Relaxed structures: YNiGa2

In YNiGa2, a fraction x of the Ga atoms was replaced by Al. Every composition used one cell of 8 atoms with 4 of these sites, and the atoms and the lattice relaxed.

YNiGa2 (Cmcm), relaxed in r2SCAN (our DFT code):
{"group": "Cmcm", "cell": {"a": 4.061, "b": 10.202, "c": 6.619}, "sites": [["Ga", "8f", 0, 0.3502, 0.5551], ["Ni", "4c", 0, 0.2119, 0.25], ["Y", "4c", 0, 0.0682, 0.75]]}

YNiGa2 (Cmcm), relaxed in PBEsol (our DFT code):
{"group": "Cmcm", "cell": {"a": 4.064, "b": 10.022, "c": 6.565}, "sites": [["Ga", "8f", 0, 0.3544, 0.554], ["Ni", "4c", 0, 0.2107, 0.25], ["Y", "4c", 0, 0.0706, 0.75]]}

YNiGa2 (Cmcm), relaxed in vdW-DF3-opt2 (Quantum ESPRESSO):
{"group": "Cmcm", "cell": {"a": 4.095, "b": 10.045, "c": 6.579}, "sites": [["Ga", "8f", 0, 0.3566, 0.5535], ["Ni", "4c", 0, 0.2099, 0.25], ["Y", "4c", 0, 0.072, 0.75]]}

YNiGa2 (Cmcm), relaxed in r2SCAN+rVV10 (our DFT code):
{"group": "Cmcm", "cell": {"a": 4.057, "b": 10.134, "c": 6.591}, "sites": [["Ga", "8f", 0, 0.3514, 0.5549], ["Ni", "4c", 0, 0.2115, 0.25], ["Y", "4c", 0, 0.0688, 0.75]]}

YNiGa2 (Cmcm), relaxed in HISS (our DFT code):
{"group": "Cmcm", "cell": {"a": 4.084, "b": 10.023, "c": 6.641}, "sites": [["Ga", "8f", 0, 0.3512, 0.5546], ["Ni", "4c", 0, 0.2118, 0.25], ["Y", "4c", 0, 0.0691, 0.75]]}

YNiGa2 (Cmcm), relaxed in HSE06 (our DFT code):
{"group": "Cmcm", "cell": {"a": 4.097, "b": 10.06, "c": 6.671}, "sites": [["Ga", "8f", 0, 0.3522, 0.5541], ["Ni", "4c", 0, 0.2118, 0.25], ["Y", "4c", 0, 0.0697, 0.75]]}

Y2Ni2AlGa3 (Cm), relaxed in PBEsol (our DFT code):
{"group": "Cm", "cell": {"a": 10.069, "b": 4.04, "c": 6.636, "beta": 90.56}, "sites": [["Al", "2a", 0.3452, 0, 0.0554], ["Ga", "2a", 0.1475, 0.5, 0.5548], ["Ga", "2a", 0.1496, 0.5, 0.9469], ["Ga", "2a", 0.3535, 0, 0.4464], ["Ni", "2a", 0.2142, 0, 0.7457], ["Ni", "2a", 0.2888, 0.5, 0.2524], ["Y", "2a", 0.0676, 0, 0.2517], ["Y", "2a", 0.4336, 0.5, 0.7467]]}

Y2Ni2AlGa3 (Cm), relaxed in r2SCAN+rVV10 (our DFT code):
{"group": "Cm", "cell": {"a": 10.182, "b": 4.035, "c": 6.659, "beta": 90.55}, "sites": [["Al", "2a", 0.3415, 0, 0.0563], ["Ga", "2a", 0.1504, 0.5, 0.5556], ["Ga", "2a", 0.1526, 0.5, 0.9459], ["Ga", "2a", 0.3508, 0, 0.4454], ["Ni", "2a", 0.215, 0, 0.7455], ["Ni", "2a", 0.2883, 0.5, 0.2522], ["Y", "2a", 0.0662, 0, 0.2517], ["Y", "2a", 0.4351, 0.5, 0.7473]]}

Y2Ni2AlGa3 (Cm), relaxed in HSE06 (our DFT code):
{"group": "Cm", "cell": {"a": 10.133, "b": 4.064, "c": 6.728, "beta": 90.47}, "sites": [["Al", "2a", 0.3424, 0, 0.0557], ["Ga", "2a", 0.1506, 0.5, 0.5543], ["Ga", "2a", 0.1518, 0.5, 0.9465], ["Ga", "2a", 0.3504, 0, 0.4465], ["Ni", "2a", 0.2153, 0, 0.7472], ["Ni", "2a", 0.2884, 0.5, 0.2505], ["Y", "2a", 0.0663, 0, 0.2515], ["Y", "2a", 0.4348, 0.5, 0.7479]]}

YNiAlGa (Cmc21), relaxed in r2SCAN (our DFT code):
{"group": "Cmc2_1", "cell": {"a": 4.025, "b": 10.274, "c": 6.74}, "sites": [["Al", "4a", 0, 0.3392, 0.9429], ["Ga", "4a", 0, 0.3465, 0.5542], ["Ni", "4a", 0, 0.2152, 0.2522], ["Y", "4a", 0, 0.0624, 0.7508]]}

YNiAlGa (Cmc21), relaxed in PBEsol (our DFT code):
{"group": "Cmc2_1", "cell": {"a": 4.022, "b": 10.108, "c": 6.698}, "sites": [["Al", "4a", 0, 0.3438, 0.9439], ["Ga", "4a", 0, 0.3501, 0.553], ["Ni", "4a", 0, 0.2144, 0.2518], ["Y", "4a", 0, 0.0642, 0.7514]]}

YNiAlGa (Cmc21), relaxed in vdW-DF3-opt2 (Quantum ESPRESSO):
{"group": "Cmc2_1", "cell": {"a": 4.041, "b": 10.142, "c": 6.716}, "sites": [["Al", "4a", 0, 0.3446, 0.9441], ["Ga", "4a", 0, 0.3522, 0.5526], ["Ni", "4a", 0, 0.2143, 0.2523], ["Y", "4a", 0, 0.0645, 0.7511]]}

YNiAlGa (Cmc21), relaxed in r2SCAN+rVV10 (our DFT code):
{"group": "Cmc2_1", "cell": {"a": 4.02, "b": 10.219, "c": 6.72}, "sites": [["Al", "4a", 0, 0.3402, 0.9431], ["Ga", "4a", 0, 0.3473, 0.5539], ["Ni", "4a", 0, 0.2149, 0.2521], ["Y", "4a", 0, 0.0628, 0.7508]]}

YNiAlGa (Cmc21), relaxed in HISS (our DFT code):
{"group": "Cmc2_1", "cell": {"a": 4.027, "b": 10.171, "c": 6.754}, "sites": [["Al", "4a", 0, 0.3384, 0.944], ["Ga", "4a", 0, 0.3457, 0.5531], ["Ni", "4a", 0, 0.2147, 0.2525], ["Y", "4a", 0, 0.0616, 0.7503]]}

YNiAlGa (Cmc21), relaxed in HSE06 (our DFT code):
{"group": "Cmc2_1", "cell": {"a": 4.041, "b": 10.188, "c": 6.775}, "sites": [["Al", "4a", 0, 0.3401, 0.9442], ["Ga", "4a", 0, 0.3471, 0.553], ["Ni", "4a", 0, 0.2147, 0.2524], ["Y", "4a", 0, 0.0625, 0.7503]]}

Y2Ni2Al3Ga (Cm), relaxed in PBEsol (our DFT code):
{"group": "Cm", "cell": {"a": 10.141, "b": 4.015, "c": 6.755, "beta": 90.22}, "sites": [["Al", "2a", 0.1574, 0.5, 0.4436], ["Al", "2a", 0.3432, 0, 0.9457], ["Al", "2a", 0.3437, 0, 0.5543], ["Ga", "2a", 0.1514, 0.5, 0.0533], ["Ni", "2a", 0.2166, 0, 0.2498], ["Ni", "2a", 0.2861, 0.5, 0.752], ["Y", "2a", 0.0632, 0, 0.7525], ["Y", "2a", 0.4385, 0.5, 0.2487]]}

Y2Ni2Al3Ga (Cm), relaxed in r2SCAN+rVV10 (our DFT code):
{"group": "Cm", "cell": {"a": 10.247, "b": 4.017, "c": 6.772, "beta": 90.18}, "sites": [["Al", "2a", 0.1606, 0.5, 0.4428], ["Al", "2a", 0.3397, 0, 0.945], ["Al", "2a", 0.3407, 0, 0.5553], ["Ga", "2a", 0.1543, 0.5, 0.0541], ["Ni", "2a", 0.217, 0, 0.2503], ["Ni", "2a", 0.2861, 0.5, 0.7519], ["Y", "2a", 0.062, 0, 0.752], ["Y", "2a", 0.4396, 0.5, 0.2487]]}

Y2Ni2Al3Ga (Cm), relaxed in HSE06 (our DFT code):
{"group": "Cm", "cell": {"a": 10.224, "b": 4.037, "c": 6.809, "beta": 90.17}, "sites": [["Al", "2a", 0.1608, 0.5, 0.4437], ["Al", "2a", 0.3392, 0, 0.9462], ["Al", "2a", 0.3404, 0, 0.5547], ["Ga", "2a", 0.1547, 0.5, 0.0527], ["Ni", "2a", 0.2167, 0, 0.2514], ["Ni", "2a", 0.2867, 0.5, 0.7512], ["Y", "2a", 0.0615, 0, 0.7513], ["Y", "2a", 0.44, 0.5, 0.2489]]}

YNiAl2 (Cmcm), relaxed in r2SCAN (our DFT code):
{"group": "Cmcm", "cell": {"a": 4.024, "b": 10.315, "c": 6.834}, "sites": [["Al", "8f", 0, 0.3385, 0.5556], ["Ni", "4c", 0, 0.2162, 0.25], ["Y", "4c", 0, 0.0595, 0.75]]}

YNiAl2 (Cmcm), relaxed in vdW-DF3-opt2 (Quantum ESPRESSO):
{"group": "Cmcm", "cell": {"a": 4.027, "b": 10.205, "c": 6.822}, "sites": [["Al", "8f", 0, 0.343, 0.5545], ["Ni", "4c", 0, 0.2162, 0.25], ["Y", "4c", 0, 0.0607, 0.75]]}

YNiAl2 (Cmcm), relaxed in r2SCAN+rVV10 (our DFT code):
{"group": "Cmcm", "cell": {"a": 4.02, "b": 10.268, "c": 6.819}, "sites": [["Al", "8f", 0, 0.3392, 0.5554], ["Ni", "4c", 0, 0.2159, 0.25], ["Y", "4c", 0, 0.0598, 0.75]]}

YNiAl2 (Cmcm), relaxed in HSE06 (our DFT code):
{"group": "Cmcm", "cell": {"a": 4.034, "b": 10.259, "c": 6.839}, "sites": [["Al", "8f", 0, 0.3389, 0.5544], ["Ni", "4c", 0, 0.2154, 0.25], ["Y", "4c", 0, 0.0593, 0.75]]}
